Relaxed structures: Ba2ScBiN6

A uniaxial stress strained Ba2ScBiN6 along [110]. Positive strain is tensile. The atoms and the rest of the lattice relaxed, so that the only stress is the imposed one.

Ba2ScBiN6 (P4/mmm), unstable to distortion according to a learned potential, relaxed in r2SCAN:
{"group": "P4/mmm", "cell": {"a": 4.34, "c": 8.57}, "sites": [["Ba", "2g", 0, 0, 0.2444], ["Bi", "1d", 0.5, 0.5, 0.5], ["N", "2e", 0, 0.5, 0.5], ["N", "2f", 0, 0.5, 0], ["N", "2h", 0.5, 0.5, 0.248], ["Sc", "1c", 0.5, 0.5, 0]]}

Ba2ScBiN6 (P4/mmm), unstable to distortion according to a learned potential, relaxed in PBEsol:
{"group": "P4/mmm", "cell": {"a": 4.306, "c": 8.503}, "sites": [["Ba", "2g", 0, 0, 0.2431], ["Bi", "1d", 0.5, 0.5, 0.5], ["N", "2e", 0, 0.5, 0.5], ["N", "2f", 0, 0.5, 0], ["N", "2h", 0.5, 0.5, 0.2464], ["Sc", "1c", 0.5, 0.5, 0]]}

Ba2ScBiN6 (P4/mmm), unstable to distortion according to a learned potential, relaxed in r2SCAN+SOC:
{"group": "P4/mmm", "cell": {"a": 4.34, "c": 8.565}, "sites": [["Ba", "2g", 0, 0, 0.2448], ["Bi", "1d", 0.5, 0.5, 0.5], ["N", "2e", 0, 0.5, 0.5], ["N", "2f", 0, 0.5, 0], ["N", "2h", 0.5, 0.5, 0.2481], ["Sc", "1c", 0.5, 0.5, 0]]}

Ba2ScBiN6 (P4/mmm), unstable to distortion according to a learned potential, relaxed in HSE06:
{"group": "P4/mmm", "cell": {"a": 4.322, "c": 8.536}, "sites": [["Ba", "2g", 0, 0, 0.2467], ["Bi", "1d", 0.5, 0.5, 0.5], ["N", "2e", 0, 0.5, 0.5], ["N", "2f", 0, 0.5, 0], ["N", "2h", 0.5, 0.5, 0.2487], ["Sc", "1c", 0.5, 0.5, 0]]}

Ba2ScBiN6 (P4/mmm), unstable to distortion according to a learned potential, relaxed in HISS:
{"group": "P4/mmm", "cell": {"a": 4.359, "c": 8.383}, "sites": [["Ba", "2g", 0, 0, 0.2478], ["Bi", "1d", 0.5, 0.5, 0.5], ["N", "2e", 0, 0.5, 0.5], ["N", "2f", 0, 0.5, 0], ["N", "2h", 0.5, 0.5, 0.2447], ["Sc", "1c", 0.5, 0.5, 0]]}

Ba2ScBiN6 (P4/mmm), +0.8% uniaxial strain along [110], relaxed in r2SCAN:
{"group": "Cmmm", "cell": {"a": 6.099, "b": 6.187, "c": 8.567}, "sites": [["Ba", "4k", 0, 0, 0.2444], ["Bi", "2c", 0, 0.5, 0.5], ["N", "4e", 0.25, 0.25, 0], ["N", "4f", 0.25, 0.25, 0.5], ["N", "4l", 0, 0.5, 0.248], ["Sc", "2b", 0, 0.5, 0]]}

Ba2ScBiN6 (P4/mmm), +0.8% uniaxial strain along [110], relaxed in PBEsol:
{"group": "Cmmm", "cell": {"a": 6.052, "b": 6.138, "c": 8.5}, "sites": [["Ba", "4k", 0, 0, 0.2431], ["Bi", "2c", 0, 0.5, 0.5], ["N", "4e", 0.25, 0.25, 0], ["N", "4f", 0.25, 0.25, 0.5], ["N", "4l", 0, 0.5, 0.2464], ["Sc", "2b", 0, 0.5, 0]]}

Ba2ScBiN6 (P4/mmm), +0.8% uniaxial strain along [110], relaxed in r2SCAN+SOC:
{"group": "Cmmm", "cell": {"a": 6.099, "b": 6.186, "c": 8.562}, "sites": [["Ba", "4k", 0, 0, 0.2449], ["Bi", "2c", 0, 0.5, 0.5], ["N", "4e", 0.25, 0.25, 0], ["N", "4f", 0.25, 0.25, 0.5], ["N", "4l", 0, 0.5, 0.2481], ["Sc", "2b", 0, 0.5, 0]]}

Ba2ScBiN6 (P4/mmm), +0.8% uniaxial strain along [110], relaxed in HSE06:
{"group": "Cmmm", "cell": {"a": 6.042, "b": 6.162, "c": 8.541}, "sites": [["Ba", "4k", 0, 0, 0.2471], ["Bi", "2c", 0, 0.5, 0.5], ["N", "4e", 0.25, 0.25, 0], ["N", "4f", 0.25, 0.25, 0.5], ["N", "4l", 0, 0.5, 0.2487], ["Sc", "2b", 0, 0.5, 0]]}

Ba2ScBiN6 (P4/mmm), +0.8% uniaxial strain along [110], relaxed in HISS:
{"group": "Cmmm", "cell": {"a": 6.104, "b": 6.214, "c": 8.392}, "sites": [["Ba", "4k", 0, 0, 0.2472], ["Bi", "2c", 0, 0.5, 0.5], ["N", "4e", 0.25, 0.25, 0], ["N", "4f", 0.25, 0.25, 0.5], ["N", "4l", 0, 0.5, 0.2444], ["Sc", "2b", 0, 0.5, 0]]}

Ba2ScBiN6 (P4/mmm), +1.6% uniaxial strain along [110], relaxed in r2SCAN:
{"group": "Cmmm", "cell": {"a": 6.062, "b": 6.236, "c": 8.564}, "sites": [["Ba", "4k", 0, 0, 0.2445], ["Bi", "2c", 0, 0.5, 0.5], ["N", "4e", 0.25, 0.25, 0], ["N", "4f", 0.25, 0.25, 0.5], ["N", "4l", 0, 0.5, 0.248], ["Sc", "2b", 0, 0.5, 0]]}

Ba2ScBiN6 (P4/mmm), +1.6% uniaxial strain along [110], relaxed in PBEsol:
{"group": "Cmmm", "cell": {"a": 6.016, "b": 6.186, "c": 8.497}, "sites": [["Ba", "4k", 0, 0, 0.2431], ["Bi", "2c", 0, 0.5, 0.5], ["N", "4e", 0.25, 0.25, 0], ["N", "4f", 0.25, 0.25, 0.5], ["N", "4l", 0, 0.5, 0.2464], ["Sc", "2b", 0, 0.5, 0]]}

Ba2ScBiN6 (P4/mmm), +1.6% uniaxial strain along [110], relaxed in r2SCAN+SOC:
{"group": "Cmmm", "cell": {"a": 6.062, "b": 6.235, "c": 8.558}, "sites": [["Ba", "4k", 0, 0, 0.2449], ["Bi", "2c", 0, 0.5, 0.5], ["N", "4e", 0.25, 0.25, 0], ["N", "4f", 0.25, 0.25, 0.5], ["N", "4l", 0, 0.5, 0.2481], ["Sc", "2b", 0, 0.5, 0]]}

Ba2ScBiN6 (P4/mmm), +1.6% uniaxial strain along [110], relaxed in HSE06:
{"group": "Cmmm", "cell": {"a": 5.994, "b": 6.211, "c": 8.541}, "sites": [["Ba", "4k", 0, 0, 0.2475], ["Bi", "2c", 0, 0.5, 0.5], ["N", "4e", 0.25, 0.25, 0], ["N", "4f", 0.25, 0.25, 0.5], ["N", "4l", 0, 0.5, 0.2488], ["Sc", "2b", 0, 0.5, 0]]}

Ba2ScBiN6 (P4/mmm), +1.6% uniaxial strain along [110], relaxed in HISS:
{"group": "Cmmm", "cell": {"a": 6.06, "b": 6.264, "c": 8.386}, "sites": [["Ba", "4k", 0, 0, 0.2474], ["Bi", "2c", 0, 0.5, 0.5], ["N", "4e", 0.25, 0.25, 0], ["N", "4f", 0.25, 0.25, 0.5], ["N", "4l", 0, 0.5, 0.2446], ["Sc", "2b", 0, 0.5, 0]]}

Ba2ScBiN6 (P4/mmm), +2.4% uniaxial strain along [110], relaxed in r2SCAN:
{"group": "Cmmm", "cell": {"a": 6.027, "b": 6.285, "c": 8.561}, "sites": [["Ba", "4k", 0, 0, 0.2445], ["Bi", "2c", 0, 0.5, 0.5], ["N", "4e", 0.25, 0.25, 0], ["N", "4f", 0.25, 0.25, 0.5], ["N", "4l", 0, 0.5, 0.248], ["Sc", "2b", 0, 0.5, 0]]}

Ba2ScBiN6 (P4/mmm), +2.4% uniaxial strain along [110], relaxed in PBEsol:
{"group": "Cmmm", "cell": {"a": 5.981, "b": 6.235, "c": 8.495}, "sites": [["Ba", "4k", 0, 0, 0.2431], ["Bi", "2c", 0, 0.5, 0.5], ["N", "4e", 0.25, 0.25, 0], ["N", "4f", 0.25, 0.25, 0.5], ["N", "4l", 0, 0.5, 0.2464], ["Sc", "2b", 0, 0.5, 0]]}

Ba2ScBiN6 (P4/mmm), +2.4% uniaxial strain along [110], relaxed in r2SCAN+SOC:
{"group": "Cmmm", "cell": {"a": 6.027, "b": 6.284, "c": 8.556}, "sites": [["Ba", "4k", 0, 0, 0.2449], ["Bi", "2c", 0, 0.5, 0.5], ["N", "4e", 0.25, 0.25, 0], ["N", "4f", 0.25, 0.25, 0.5], ["N", "4l", 0, 0.5, 0.2481], ["Sc", "2b", 0, 0.5, 0]]}

Ba2ScBiN6 (P4/mmm), +2.4% uniaxial strain along [110], relaxed in HSE06:
{"group": "Cmmm", "cell": {"a": 5.939, "b": 6.26, "c": 8.546}, "sites": [["Ba", "4k", 0, 0, 0.2472], ["Bi", "2c", 0, 0.5, 0.5], ["N", "4e", 0.25, 0.25, 0], ["N", "4f", 0.25, 0.25, 0.5], ["N", "4l", 0, 0.5, 0.2486], ["Sc", "2b", 0, 0.5, 0]]}

Ba2ScBiN6 (P4/mmm), +2.4% uniaxial strain along [110], relaxed in HISS:
{"group": "Cmmm", "cell": {"a": 6.03, "b": 6.313, "c": 8.375}, "sites": [["Ba", "4k", 0, 0, 0.2479], ["Bi", "2c", 0, 0.5, 0.5], ["N", "4e", 0.25, 0.25, 0], ["N", "4f", 0.25, 0.25, 0.5], ["N", "4l", 0, 0.5, 0.2448], ["Sc", "2b", 0, 0.5, 0]]}

Ba2ScBiN6 (P4/mmm), +2.4% uniaxial strain along [110], other dimensions held, relaxed in r2SCAN:
{"group": "Cmmm", "cell": {"a": 6.137, "b": 6.285, "c": 8.57}, "sites": [["Ba", "4k", 0, 0, 0.2446], ["Bi", "2c", 0, 0.5, 0.5], ["N", "4e", 0.25, 0.25, 0], ["N", "4f", 0.25, 0.25, 0.5], ["N", "4l", 0, 0.5, 0.2482], ["Sc", "2b", 0, 0.5, 0]]}

Ba2ScBiN6 (P4/mmm), +2.4% uniaxial strain along [110], other dimensions held, relaxed in PBEsol:
{"group": "Cmmm", "cell": {"a": 6.089, "b": 6.235, "c": 8.503}, "sites": [["Ba", "4k", 0, 0, 0.2432], ["Bi", "2c", 0, 0.5, 0.5], ["N", "4e", 0.25, 0.25, 0], ["N", "4f", 0.25, 0.25, 0.5], ["N", "4l", 0, 0.5, 0.2465], ["Sc", "2b", 0, 0.5, 0]]}

Ba2ScBiN6 (P4/mmm), +2.4% uniaxial strain along [110], other dimensions held, relaxed in r2SCAN+SOC:
{"group": "Cmmm", "cell": {"a": 6.137, "b": 6.284, "c": 8.565}, "sites": [["Ba", "4k", 0, 0, 0.2451], ["Bi", "2c", 0, 0.5, 0.5], ["N", "4e", 0.25, 0.25, 0], ["N", "4f", 0.25, 0.25, 0.5], ["N", "4l", 0, 0.5, 0.2483], ["Sc", "2b", 0, 0.5, 0]]}

Ba2ScBiN6 (P4/mmm), +2.4% uniaxial strain along [110], other dimensions held, relaxed in HSE06:
{"group": "Cmmm", "cell": {"a": 6.113, "b": 6.26, "c": 8.535}, "sites": [["Ba", "4k", 0, 0, 0.2477], ["Bi", "2c", 0, 0.5, 0.5], ["N", "4e", 0.25, 0.25, 0], ["N", "4f", 0.25, 0.25, 0.5], ["N", "4l", 0, 0.5, 0.2491], ["Sc", "2b", 0, 0.5, 0]]}

Ba2ScBiN6 (P4/mmm), +2.4% uniaxial strain along [110], other dimensions held, relaxed in HISS:
{"group": "Cmmm", "cell": {"a": 6.165, "b": 6.313, "c": 8.383}, "sites": [["Ba", "4k", 0, 0, 0.2473], ["Bi", "2c", 0, 0.5, 0.5], ["N", "4e", 0.25, 0.25, 0], ["N", "4f", 0.25, 0.25, 0.5], ["N", "4l", 0, 0.5, 0.2451], ["Sc", "2b", 0, 0.5, 0]]}
